Ni2WMoO8 (C2/m)

The starting structure is that of CuMoO4 (P-1), with Cu replaced by Ni, and the Mo on one of its sites replaced by W.

VASP relaxed the atoms and the lattice in PBE+U, with PBE PAW potentials (O, Ni_pv, Mo_pv, W_sv), a 520 eV cutoff, Gaussian smearing of 0.05 eV, U = 6.2 eV on Ni d, U = 4.38 eV on Mo d, U = 6.2 eV on W d and 4×4×3 k-points along the computed cell's own vectors. r2SCAN was run once at that geometry, with no U, from the same starting spins. The spins are collinear and spin–orbit coupling is left out, so no moment has an orbital part. An atom's moment is the part within a sphere round it, so the atoms' moments needn't add up to the cell's. In a test, such moments on V to Ni lay typically 0.2 to 0.4 μB from measured ordered moments. In a test, a search of spin orders like the one below ended with antiparallel spins for three in four known antiferromagnets, and with parallel ones for seven in eight ferromagnets.

Computing times, on virtual CPUs of a shared Intel Xeon server
Method | k-points | Work | Runs | Total CPU time
PBE+U (VASP) | 4×4×3 | 1 cell of 24 atoms, relaxed | 4 | 2.7 h
r2SCAN (VASP) | 4×4×3 | 1 cell of 24 atoms, fixed geometry | 1 | 93 min
A total includes any relaxation, mostly from another method's geometry, and further runs for band edges, spin states, other properties or references, whose cells and meshes can differ.

The PBE+U formation energy is against the pure elements, each relaxed by the same method but with no U on Ni, Mo or W. It includes the fitted corrections of Wang et al. (2021) that the Materials Project uses: −0.687 eV for each O, −2.541 eV for each Ni, −3.202 eV for each Mo and −4.438 eV for each W. In a test on known compounds, such values lay typically 0.05 eV per atom from measured enthalpies, and over 0.18 in one case of ten. It doesn't show whether the crystal is stable against other compounds.

Property | Method and value
Net spin moment of the 24-atom cell | PBE+U gives 8.00 μB, r2SCAN gives 8.00 μB
Formation energy | PBE+U gives −1.850 eV/atom
Volume | PBE+U gives 12.79 Å³ per atom

In PBE+U the state given has parallel spins, and a gap at the computed k-points. Its spins started with sizes of 3 μB on Ni, 1 μB on Mo and 0.6 μB on W. The crystal was first relaxed from a start with parallel spins, and two other patterns of signs were then tried at that geometry. The first state is the one given. The nearest other had antiparallel spins that cancel, and lay within 1 meV per atom of Ni of it, above or below. So small a difference leaves the true order open. The relaxation kept the symmetry of the atoms and their starting spins. Any distortions of under 0.02 Å were then averaged out. The crystal started in the space group P-1 and ended in C2/m.

The crystal is monoclinic (C2/m). Its 24-atom cell in POSCAR format:
Ni2WMoO8
1.0
6.573 -0.0158 0.0732
0.6332 6.5383 0.2434
2.3305 1.9242 7.2344
O Ni Mo W
16 4 2 2
Direct
0.1484 0.6484 0.9135
0.8516 0.3516 0.0865
0.4888 0.6825 0.5792
0.5112 0.3175 0.4208
0.846 0.6487 0.2416
0.154 0.3513 0.7584
0.507 0.6777 0.0791
0.493 0.3223 0.9209
0.1525 0.6525 0.4368
0.8475 0.3475 0.5632
0.8175 0.0112 0.4208
0.1825 0.9888 0.5792
0.8223 0.993 0.9209
0.1777 0.007 0.0791
0.8513 0.654 0.7584
0.1487 0.346 0.2416
0.1895 0.6895 0.1564
0.8105 0.3105 0.8436
0.8118 0.6882 0.5
0.1882 0.3118 0.5
0.215 0.715 0.6342
0.785 0.285 0.3658
0.7899 0.7101 0
0.2101 0.2899 0

Spin moments in μB, in the same order of atoms:
PBE+U: 0.02 0.02 0.02 0.02 0.04 0.04 0.02 0.02 0.06 0.06 0.02 0.02 0.02 0.02 0.04 0.04 1.80 1.80 1.80 1.80 0.07 0.07 0.06 0.06
r2SCAN: 0.04 0.04 0.05 0.05 0.08 0.08 0.05 0.05 0.11 0.11 0.05 0.05 0.05 0.05 0.08 0.08 1.69 1.69 1.69 1.69 0.06 0.06 0.04 0.04